Computed properties of SrTlB2O6 (R-3)

This crystal was modelled from SrInB2O6 (R-3) by replacing In by Tl.

The geometry is from PBEsol (Quantum ESPRESSO, 50 Ry cutoff) under symmetry constraints. Values from the machine-learned potential MACE-MPA-0 follow a separate relaxation.

Computing times, on virtual CPUs of a shared AMD EPYC server
Method | k-points | One run
PBEsol (Quantum ESPRESSO) | 8×8×8 | 2.5 min on 8 CPUs
r2SCAN (VASP) | 8×8×8 | not given
r2SCAN-L (VASP) | 8×8×8 | not given
MACE-MPA-0 | n/a | under 1 s on 1 CPU
One run is the wall time to compute the 10-atom cell from scratch, at fixed geometry with those k-points, plus any analysis of its bands, orbitals and charges, which differs between methods.

The density of states is a broadened average over interpolated bands, and can be 20% or more from the value at the Fermi level itself.

The crystal is trigonal (R-3). Its primitive cell in extended XYZ format, in Å:
10
Lattice="5.0588 0 0 -2.5294 -4.381 0 0 2.9207 -5.8364" pbc="T T T"
B 0 0 -4.185
B 2.529 -1.46 -1.651
O 1.371 0.062 -4.236
O 1.159 -1.522 -1.6
O -0.632 -1.218 -4.236
O 3.161 -0.242 -1.6
O 4.32 1.156 -4.236
O -1.79 -2.616 -1.6
Sr 0 0 0
Tl 2.529 1.46 -2.918

Property | Method and value
Formation energy (eV/atom) | PBEsol gives −2.023, MACE-MPA-0 gives −2.147
Volume per atom (Å³) | PBEsol gives 12.93, MACE-MPA-0 gives 13.58
Bulk modulus (GPa) | MACE-MPA-0 gives 72
Density of states at E_F (states/eV per atom) | PBEsol gives 0.48

It has no band gap in PBEsol, and the states at the Fermi level are mainly O p.

At 0 K, MACE-MPA-0 finds no imaginary vibration in a supercell of 80 atoms.